Relaxed structures: CsPbBrCl2

Biaxial strain was applied to CsPbBrCl2 in the (100) plane. Positive strain is tensile. The atoms and the rest of the lattice relaxed, so that the only stress is the imposed one.

CsPbBrCl2 (P4/mmm), unstable to distortion according to a learned potential, relaxed in PBEsol (GPAW):
{"group": "P4/mmm", "cell": {"a": 5.599, "c": 5.899}, "sites": [["Br", "1c", 0.5, 0.5, 0], ["Cl", "2e", 0, 0.5, 0.5], ["Cs", "1a", 0, 0, 0], ["Pb", "1d", 0.5, 0.5, 0.5]]}

CsPbBrCl2 (P4/mmm), -1% biaxial strain in the (100) plane, relaxed in r2SCAN (VASP):
{"group": "Pmmm", "cell": {"a": 5.608, "b": 5.681, "c": 5.899}, "sites": [["Br", "1f", 0.5, 0.5, 0], ["Cl", "1d", 0.5, 0, 0.5], ["Cl", "1g", 0, 0.5, 0.5], ["Cs", "1a", 0, 0, 0], ["Pb", "1h", 0.5, 0.5, 0.5]]}

CsPbBrCl2 (P4/mmm), -1% biaxial strain in the (100) plane, relaxed in PBEsol (GPAW):
{"group": "Pmmm", "cell": {"a": 5.543, "b": 5.615, "c": 5.84}, "sites": [["Br", "1f", 0.5, 0.5, 0], ["Cl", "1d", 0.5, 0, 0.5], ["Cl", "1g", 0, 0.5, 0.5], ["Cs", "1a", 0, 0, 0], ["Pb", "1h", 0.5, 0.5, 0.5]]}

CsPbBrCl2 (P4/mmm), -1% biaxial strain in the (100) plane, relaxed in LDA (VASP):
{"group": "Pmmm", "cell": {"a": 5.463, "b": 5.532, "c": 5.748}, "sites": [["Br", "1f", 0.5, 0.5, 0], ["Cl", "1d", 0.5, 0, 0.5], ["Cl", "1g", 0, 0.5, 0.5], ["Cs", "1a", 0, 0, 0], ["Pb", "1h", 0.5, 0.5, 0.5]]}

CsPbBrCl2 (P4/mmm), -2% biaxial strain in the (100) plane, relaxed in r2SCAN (VASP):
{"group": "Pmmm", "cell": {"a": 5.551, "b": 5.699, "c": 5.84}, "sites": [["Br", "1f", 0.5, 0.5, 0], ["Cl", "1d", 0.5, 0, 0.5], ["Cl", "1g", 0, 0.5, 0.5], ["Cs", "1a", 0, 0, 0], ["Pb", "1h", 0.5, 0.5, 0.5]]}

CsPbBrCl2 (P4/mmm), -2% biaxial strain in the (100) plane, relaxed in PBEsol (GPAW):
{"group": "Pmmm", "cell": {"a": 5.487, "b": 5.631, "c": 5.781}, "sites": [["Br", "1f", 0.5, 0.5, 0], ["Cl", "1d", 0.5, 0, 0.5], ["Cl", "1g", 0, 0.5, 0.5], ["Cs", "1a", 0, 0, 0], ["Pb", "1h", 0.5, 0.5, 0.5]]}

CsPbBrCl2 (P4/mmm), -2% biaxial strain in the (100) plane, relaxed in LDA (VASP):
{"group": "Pmmm", "cell": {"a": 5.408, "b": 5.547, "c": 5.69}, "sites": [["Br", "1f", 0.5, 0.5, 0], ["Cl", "1d", 0.5, 0, 0.5], ["Cl", "1g", 0, 0.5, 0.5], ["Cs", "1a", 0, 0, 0], ["Pb", "1h", 0.5, 0.5, 0.5]]}

CsPbBrCl2 (P4/mmm), -3% biaxial strain in the (100) plane, relaxed in r2SCAN (VASP):
{"group": "Pmmm", "cell": {"a": 5.494, "b": 5.718, "c": 5.78}, "sites": [["Br", "1f", 0.5, 0.5, 0], ["Cl", "1d", 0.5, 0, 0.5], ["Cl", "1g", 0, 0.5, 0.5], ["Cs", "1a", 0, 0, 0], ["Pb", "1h", 0.5, 0.5, 0.5]]}

CsPbBrCl2 (P4/mmm), -3% biaxial strain in the (100) plane, relaxed in PBEsol (GPAW):
{"group": "Pmmm", "cell": {"a": 5.431, "b": 5.648, "c": 5.722}, "sites": [["Br", "1f", 0.5, 0.5, 0], ["Cl", "1d", 0.5, 0, 0.5], ["Cl", "1g", 0, 0.5, 0.5], ["Cs", "1a", 0, 0, 0], ["Pb", "1h", 0.5, 0.5, 0.5]]}

CsPbBrCl2 (P4/mmm), -3% biaxial strain in the (100) plane, relaxed in LDA (VASP):
{"group": "Pmmm", "cell": {"a": 5.352, "b": 5.563, "c": 5.632}, "sites": [["Br", "1f", 0.5, 0.5, 0], ["Cl", "1d", 0.5, 0, 0.5], ["Cl", "1g", 0, 0.5, 0.5], ["Cs", "1a", 0, 0, 0], ["Pb", "1h", 0.5, 0.5, 0.5]]}

CsPbBrCl2 (P4/mmm), -3% biaxial strain in the (100) plane, other dimensions held, relaxed in r2SCAN (VASP):
{"group": "Pmmm", "cell": {"a": 5.494, "b": 5.664, "c": 5.78}, "sites": [["Br", "1f", 0.5, 0.5, 0], ["Cl", "1d", 0.5, 0, 0.5], ["Cl", "1g", 0, 0.5, 0.5], ["Cs", "1a", 0, 0, 0], ["Pb", "1h", 0.5, 0.5, 0.5]]}

CsPbBrCl2 (P4/mmm), -3% biaxial strain in the (100) plane, other dimensions held, relaxed in PBEsol (GPAW):
{"group": "Pmmm", "cell": {"a": 5.431, "b": 5.599, "c": 5.722}, "sites": [["Br", "1f", 0.5, 0.5, 0], ["Cl", "1d", 0.5, 0, 0.5], ["Cl", "1g", 0, 0.5, 0.5], ["Cs", "1a", 0, 0, 0], ["Pb", "1h", 0.5, 0.5, 0.5]]}

CsPbBrCl2 (P4/mmm), -3% biaxial strain in the (100) plane, other dimensions held, relaxed in LDA (VASP):
{"group": "Pmmm", "cell": {"a": 5.352, "b": 5.518, "c": 5.632}, "sites": [["Br", "1f", 0.5, 0.5, 0], ["Cl", "1d", 0.5, 0, 0.5], ["Cl", "1g", 0, 0.5, 0.5], ["Cs", "1a", 0, 0, 0], ["Pb", "1h", 0.5, 0.5, 0.5]]}
